Ga2InSb2 (P-3m1)

Ga2InSb2 was modelled from Zn2InSb2 (P-3m1) by replacing Zn by Ga.

Method
We optimised the atoms and lattice with plane-wave r2SCAN in our DFT code, keeping the symmetry. For comparison we relaxed it with the hybrid HSE06 (our DFT code).

Computing times, on virtual CPUs of a shared Intel Xeon server
Method | k-points | One run
r2SCAN (our DFT code) | 9×9×5 | 72 s on 1 CPU
OFR2 (VASP) | 9×9×5 | not given
r2SCAN+SOC (our DFT code) | 9×9×5 | 2 min on 1 CPU
HSE06 (our DFT code) | 7×7×4 | 73 s on 4 CPUs
One run is the wall time to compute the 5-atom cell from scratch, at fixed geometry with those k-points, plus any analysis of its bands, orbitals and charges, which differs between methods.

The plasma energy is the unscreened one, from the bands' slopes on the Fermi surface, which was sampled on a fine grid of its own, and not on the k-mesh. It is not the plasmon's energy, which is shifted by transitions between bands. Among metals that have been measured, Drude fits to optical data mostly come within 10% of such values for simple and noble metals. They are up to about 40% lower for transition metals and their compounds, and lower still for strongly correlated ones. The mean over directions is a root mean square. The resistivity is only the part that phonons cause in a perfect, ordered crystal, by the Boltzmann equation with harmonic phonons and no thermal expansion. In tests, half of 74 compounds measured 1.1 to 2 times r2SCAN's value, or 1.2 to 2.1 times PBEsol's, in part from their defects. A quarter measured more, carbides often several times as much, and a few about a third less than was computed. The mean over directions is the inverse of the mean conductivity, and is near a polycrystal's value. HSE06 tends to make a metal's bands too wide and its moments too large, so a GGA is often nearer to measurement.

Properties
Method | Formation energy (eV/atom) | Volume per atom (Å³) | Resistivity from phonons at 300 K (mean over directions), in μΩ cm | Drude plasma energy (mean over directions), in eV
r2SCAN | 0.001 | 27.52 | 35.5 | 4.89
HSE06 | −0.011 | 27.60 | n/a | n/a

It has no band gap in r2SCAN, and the states at the Fermi level are mainly Ga p, Ga s and Sb p. It has none in HSE06 either. LDA in the program Quantum ESPRESSO disagrees on the volume per atom, giving 25.56 Å³.

Stability
At 0 K, r2SCAN finds no imaginary vibration in a supercell of 160 atoms.

Structure
The crystal is trigonal (P-3m1). Its primitive cell in JSON:
{"lattice_angstrom": [[4.609, 0.0, 0.0], [-2.3045, 3.9915, 0.0], [0.0, 0.0, 7.4799]], "species": ["Ga", "Ga", "In", "Sb", "Sb"], "fractional": [[0.3333, 0.6667, 0.3685], [0.6667, 0.3333, 0.6315], [0.0, 0.0, 0.0], [0.3333, 0.6667, 0.7486], [0.6667, 0.3333, 0.2514]]}